Hexagonal MgEu5Sb3 from first principles

The starting structure is that of Zr5AlSb3 (P63/mcm), with Zr replaced by Eu, and Al replaced by Mg.

Method
VASP relaxed the atoms and the lattice in PBE+U, with PBE PAW potentials (Mg, Sb, Eu), a 520 eV cutoff, Gaussian smearing of 0.1 eV, U = 6 eV on Eu f and 3×3×4 k-points along the computed cell's own vectors. The spins are collinear and spin–orbit coupling is left out, so no moment has an orbital part. An atom's moment is the part within a sphere round it, so the atoms' moments needn't add up to the cell's. In a test, a search of spin orders like the one below ended with antiparallel spins for three in four known antiferromagnets, and with parallel ones for seven in eight ferromagnets.

Computing times, on virtual CPUs of a shared Intel Xeon server
Method | k-points | Work | Runs | Total CPU time
PBE+U (VASP) | 3×3×4 | 1 cell of 18 atoms, relaxed | 6 | 38 h
A total includes any relaxation, mostly from another method's geometry, and further runs for band edges, spin states, other properties or references, whose cells and meshes can differ.

The PBE+U formation energy is against the pure elements, each relaxed by the same method, and has no fitted corrections. In a test on known compounds, such values lay typically 0.05 eV per atom from measured enthalpies, and over 0.18 in one case of ten. It doesn't show whether the crystal is stable against other compounds.

Structure
The crystal is hexagonal (P63/mcm). Its 18-atom cell in fractional coordinates:
a, b, c = 9.786, 9.786, 7.078 Å; α, β, γ = 90°, 90°, 120°
Mg 0 0 0.5
Mg 0 0 0
Sb 0.3696 0 0.25
Sb 0 0.3696 0.25
Sb 0.6304 0.6304 0.25
Sb 0.6304 0 0.75
Sb 0 0.6304 0.75
Sb 0.3696 0.3696 0.75
Eu 0.7103 0 0.25
Eu 0 0.7103 0.25
Eu 0.2897 0.2897 0.25
Eu 0.2897 0 0.75
Eu 0 0.2897 0.75
Eu 0.7103 0.7103 0.75
Eu 0.3333 0.6667 0.5
Eu 0.6667 0.3333 0.5
Eu 0.6667 0.3333 0
Eu 0.3333 0.6667 0

Spin moments in μB, in the same order of atoms:
PBE+U: 0.00 0.00 −0.08 −0.08 −0.08 −0.08 −0.08 −0.08 6.76 6.76 6.76 6.76 6.76 6.76 6.82 6.82 6.82 6.82

Results
Property | Method and value
Net spin moment of the 18-atom cell | PBE+U gives 71.74 μB
Formation energy | PBE+U gives −0.817 eV/atom
Volume | PBE+U gives 32.61 Å³ per atom

In PBE+U the state given has parallel spins, and no gap or one of under 0.1 eV. Its spins started with sizes of 7 μB on Eu. The crystal was first relaxed from a start with parallel spins, and two other patterns of signs were then tried at that geometry. The first state is the one given. The nearest other had antiparallel spins that don't cancel, with a net moment of 57.56 μB for this cell, and lay 3 meV per atom of Eu above it. So small a difference leaves the true order open. The relaxation kept the symmetry of the atoms and their starting spins. Any distortions of under 0.02 Å were then averaged out.